Crystal record: RbAlVO4 (Cm)

The starting structure is that of CsAlTiO4 (Imm2), with Ti replaced by V, and Cs replaced by Rb.

VASP relaxed the atoms and the lattice in PBE+U, with PBE PAW potentials (O, Al, V_pv, Rb_sv), a 520 eV cutoff, Gaussian smearing of 0.05 eV, U = 3.25 eV on V d and 3×3×3 k-points along the computed cell's own vectors. r2SCAN was run once at that geometry, with no U, from the same starting spins. The spins are collinear and spin–orbit coupling is left out, so no moment has an orbital part. An atom's moment is the part within a sphere round it, so the atoms' moments needn't add up to the cell's. In a test, such moments on V to Ni lay typically 0.2 to 0.4 μB from measured ordered moments. In a test, a search of spin orders like the one below ended with antiparallel spins for three in four known antiferromagnets, and with parallel ones for seven in eight ferromagnets.

Computing times, on virtual CPUs of a shared Intel Xeon server
Method | k-points | Work | Runs | Total CPU time
PBE+U (VASP) | 3×3×3 | 1 cell of 28 atoms, relaxed | 37 | 14 h
r2SCAN (VASP) | 3×3×3 | 1 cell of 28 atoms, fixed geometry | 1 | 59 min
A total includes any relaxation, mostly from another method's geometry, and further runs for band edges, spin states, other properties or references, whose cells and meshes can differ.

A machine-learned potential finds that the relaxed structure, once disturbed, distorts and gains about 13 meV per atom or more. The PBE+U formation energy is against the pure elements, each relaxed by the same method but with no U on V. It includes the fitted corrections of Wang et al. (2021) that the Materials Project uses: −0.687 eV for each O and −1.700 eV for each V. In a test on known compounds, such values lay typically 0.05 eV per atom from measured enthalpies, and over 0.18 in one case of ten. It doesn't show whether the crystal is stable against other compounds.

The crystal is monoclinic (Cm). Its 28-atom cell in JSON:
{"lattice_angstrom": [[2.8835, 4.5427, -4.9483], [-2.8835, 4.5427, 4.9483], [8.2752, -4.5427, 4.735]], "species": ["O", "O", "O", "O", "O", "O", "O", "O", "O", "O", "O", "O", "O", "O", "O", "O", "Al", "Al", "Al", "Al", "V", "V", "V", "V", "Rb", "Rb", "Rb", "Rb"], "fractional": [[0.7641, 0.9847, 0.2162], [0.4861, 0.0597, 0.0061], [0.2315, 0.4521, 0.2162], [0.9464, 0.52, 0.0061], [0.0567, 0.7523, 0.3047], [0.5524, 0.248, 0.3047], [0.3332, 0.8292, 0.1624], [0.6573, 0.6448, 0.3021], [0.2641, 0.9847, 0.7162], [0.9861, 0.0597, 0.5061], [0.7315, 0.4521, 0.7162], [0.4464, 0.52, 0.5061], [0.5567, 0.7523, 0.8047], [0.0524, 0.248, 0.8047], [0.8332, 0.8292, 0.6624], [0.1573, 0.6448, 0.8021], [0.1471, 0.6454, 0.1703], [0.5249, 0.0232, 0.1703], [0.6471, 0.6454, 0.6703], [0.0249, 0.0232, 0.6703], [0.4696, 0.4652, 0.3327], [0.8675, 0.8631, 0.3327], [0.9696, 0.4652, 0.8327], [0.3675, 0.8631, 0.8327], [0.0138, 0.4496, 0.4633], [0.9494, 0.0627, 0.0121], [0.5138, 0.4496, 0.9633], [0.4494, 0.0627, 0.5121]]}

Spin moments in μB, in the same order of atoms:
PBE+U: 0.01 0.00 −0.01 0.00 0.01 −0.01 0.00 0.00 −0.01 0.00 0.01 0.00 −0.01 0.01 0.00 0.00 0.00 0.00 0.00 0.00 0.95 −0.95 −0.95 0.95 0.00 0.00 0.00 0.00
r2SCAN: 0.01 0.00 −0.01 0.00 0.01 −0.01 0.00 0.00 −0.01 0.00 0.01 0.00 −0.01 0.01 0.00 0.00 0.00 0.00 0.00 0.00 0.89 −0.89 −0.89 0.89 0.00 0.00 0.00 0.00

Net spin moment of the 28-atom cell: PBE+U gives 0.00 μB, r2SCAN gives 0.00 μB
Formation energy: PBE+U gives −2.739 eV/atom
Volume: PBE+U gives 17.72 Å³ per atom

In PBE+U the state given has antiparallel spins that cancel, and a gap at the computed k-points. Its spins started with sizes of 3 μB on V. The cell was doubled to hold this order. The crystal was first relaxed from a start with parallel spins, and two other patterns of signs were then tried at that geometry. The lower lay 68 meV per atom of V below the first state, so it was relaxed in its turn and is the one given. The first had parallel spins, with a net moment of 4.00 μB for this cell. An order that wasn't tried may lie lower. The relaxation kept the symmetry of the atoms and their starting spins. Any distortions of under 0.02 Å were then averaged out. The crystal started in the space group Imm2 and ended in Cm. That change may belong to this one state at 0 K, and need not be seen in a sample.